Tetragonal Ti5Fe from first principles

This crystal was modelled from Ti5Ru (P4/mmm) by replacing Ru by Fe.

We optimised the atoms and lattice with plane-wave r2SCAN in our DFT code, keeping the symmetry. For comparison we relaxed it with the hybrid HSE06 (our DFT code), PBEsol (our DFT code) and the machine-learned potential PET-OMat-S.

Computing times, on virtual CPUs of a shared AMD EPYC server
Method | k-points | One run
r2SCAN (our DFT code) | 11×11×3 | 33 s on 1 CPU
PBEsol (our DFT code) | 11×11×3 | 27 s on 1 CPU
revTPSS (VASP) | 11×11×3 | not given
HSE06 (our DFT code) | 9×9×3 | 59 s on 2 CPUs
PET-OMat-S | n/a | under 1 s on 1 CPU
One run is the wall time to compute the 6-atom cell from scratch, at fixed geometry with those k-points, plus any analysis of its bands, orbitals and charges, which differs between methods.

The properties listed below are for a state with no moment on Fe. HSE06 tends to make a metal's bands too wide and its moments too large, so a GGA is often nearer to measurement. The density of states is a broadened average over interpolated bands, and can be 20% or more from the value at the Fermi level itself.

Property | r2SCAN | HSE06 | PBEsol | PET-OMat-S
Formation energy (eV/atom) | −0.020 | 0.080 | −0.117 | −0.101
Volume per atom (Å³) | 15.73 | 15.68 | 15.20 | 15.75
Bulk modulus (GPa) | n/a | 139 | 134 | 118
Density of states at E_F (states/eV per atom) | 1.12 | 0.74 | 1.20 | n/a
Shear modulus (GPa) | n/a | 76 | 53 | 49
Debye temperature from elasticity (K) | n/a | 506 | 423 | 407
Highest phonon at Γ (cm⁻¹) | 320 | 335 | 312 | 305

It has no band gap in r2SCAN, and the states at the Fermi level are mainly Ti d. It has none in HSE06 either.

At 0 K, r2SCAN finds no imaginary vibration at the zone centre.

The crystal is tetragonal (P4/mmm). Its primitive cell in JSON:
{"lattice_angstrom": [[2.952, 0.0, 0.0], [0.0, 2.952, 0.0], [0.0, 0.0, 10.8278]], "species": ["Ti", "Ti", "Ti", "Ti", "Ti", "Fe"], "fractional": [[0.0, 0.0, 0.0], [0.0, 0.0, 0.365], [0.0, 0.0, 0.635], [0.5, 0.5, 0.1868], [0.5, 0.5, 0.8132], [0.5, 0.5, 0.5]]}